Tetragonal In2AlN2Sb from first principles

This crystal was built from In2AlAs2Sb (I-4m2; itself made from InAs by substitution) by replacing As by N.

The geometry is from r2SCAN (VASP, 520 eV cutoff) under symmetry constraints. Values from PBEsol (VASP) and the machine-learned potential PET-MAD-S 1.6 follow a separate relaxation.

Computing times, on virtual CPUs of a shared server
Method | k-points | One run
r2SCAN (VASP) | 9×9×9 | 5.8 min on 1 CPU
PBEsol (VASP) | 9×9×9 | 2.5 min on 1 CPU
revTPSS (VASP) | 9×9×9 | 6.3 min on 1 CPU
PET-MAD-S 1.6 | n/a | under 1 s on 1 CPU
One run is the wall time to compute the 6-atom cell from scratch, at fixed geometry with those k-points, plus any analysis of its bands, orbitals and charges, which differs between methods.

The cell's proportions changed by 55% as it relaxed. The density of states is a broadened average over interpolated bands, and can be 20% or more from the value at the Fermi level itself.

The crystal is tetragonal (I-4m2). Its primitive cell in POSCAR format:
In2AlN2Sb
1.0
0 -3.2279 0
-3.2279 0 0
1.614 -1.614 -10.5984
Al N In Sb
1 2 2 1
Direct
0.75 0.75 0.5
0.7975 0.2025 0.405
0.2025 0.7975 0.595
0.1346 0.3654 0.7309
0.3654 0.1346 0.2691
0.5 0.5 0

Formation energy (eV/atom): r2SCAN gives −0.361, PBEsol gives −0.293, PET-MAD-S 1.6 gives −0.344
Volume per atom (Å³): r2SCAN gives 18.40, PBEsol gives 18.15, PET-MAD-S 1.6 gives 18.30
Density of states at E_F (states/eV per atom): r2SCAN gives 0.27, PBEsol gives 0.31

It has no band gap in r2SCAN.

At 0 K, PET-MAD-S 1.6 finds it unstable, with imaginary vibration at the zone centre (down to 65i cm⁻¹).